Computed properties of BSiGeP (Cc)

This crystal was derived from BSi2P (I-42d) by replacing 50% of the Si by Ge in an ordered pattern.

HSE06: hybrid DFT (our DFT code), gave the structure
r2SCAN: meta-GGA DFT (our DFT code), relaxed for itself
r2SCAN+SOC: meta-GGA DFT (our DFT code), at the HSE06 geometry

Computing times, on virtual CPUs of a shared Intel Xeon server
Method | k-points | One run
HSE06 (our DFT code) | 5×5×5 | 2.1 min on 2 CPUs
HSE06 (VASP) | 3×3×3 | not given
r2SCAN (our DFT code) | 7×7×7 | 2.7 min on 1 CPU
MS-PBEl (VASP) | 7×7×7 | not given
r2SCAN+SOC (our DFT code) | 7×7×7 | 5.4 min on 2 CPUs
HSE12 (VASP) | 3×3×3 | not given
RPA@r2SCAN (VASP) | n/a | not given
One run is the wall time to compute the 8-atom cell from scratch, at fixed geometry with those k-points, plus any analysis of its bands, orbitals and charges, which differs between methods. Semilocal runs correct the energies, forces and stresses of HSE06 (our DFT code), HSE06 (VASP) and HSE12 (VASP) for a coarse k-mesh, and a single run's time leaves them out. The RPA's time for a cell covers about twenty starts of its program, on the primitive cell and several k-meshes, which count as one run.

The formation energy's elemental references include orthorhombic P.

The crystal is monoclinic (Cc). Its primitive cell in POSCAR format:
BSiGeP
1.0
-2.517 2.517 5.0015
2.5258 -2.5258 5.0103
2.5169 2.5257 -5.0059
B Ge Si P
2 2 2 2
Direct
0.748 0.2379 0.4859
0.0121 0.002 0.0141
0.6749 0.625 0.5499
0.875 0.325 0.9501
0.3747 0.9222 0.0469
0.0779 0.1253 0.4531
0.2484 0.7611 0.5094
0.489 0.5017 0.9906

Si has 2 B at 2.01 to 2.02 and 2 P at 2.29 Å; Ge has 2 B at 2.08 and 2 P at 2.37 Å.

Band gap (eV): HSE06 gives 1.02, r2SCAN gives 0.64, r2SCAN+SOC gives 0.61
Formation energy (eV/atom): HSE06 gives −0.107, r2SCAN gives −0.112
Volume per atom (Å³): HSE06 gives 15.91, r2SCAN gives 15.97
Harmonic-mean hole mass (m_e): r2SCAN gives 0.26

In HSE06 the gap is nearly direct; the valence edge is mainly B p and P p. PBEsol in our DFT code disagrees on the band gap, giving 0.34 eV. All-electron PBEsol in the program FLEUR disagrees on the band gap, giving 0.35 eV.

At 0 K, HSE06 finds no imaginary vibration at the zone centre. The RPA's numerical error is about 5 meV per atom in a crystal with a clear gap and 15 in one without, or at times three times that, so it doesn't resolve smaller differences. In RPA@r2SCAN (VASP), at the HSE06 geometry, this crystal's formation energy from the elements is −0.131 eV/atom, and its energy of mixing from BSi2P and BGe2P in the I-42d structure is 1.9 meV/atom.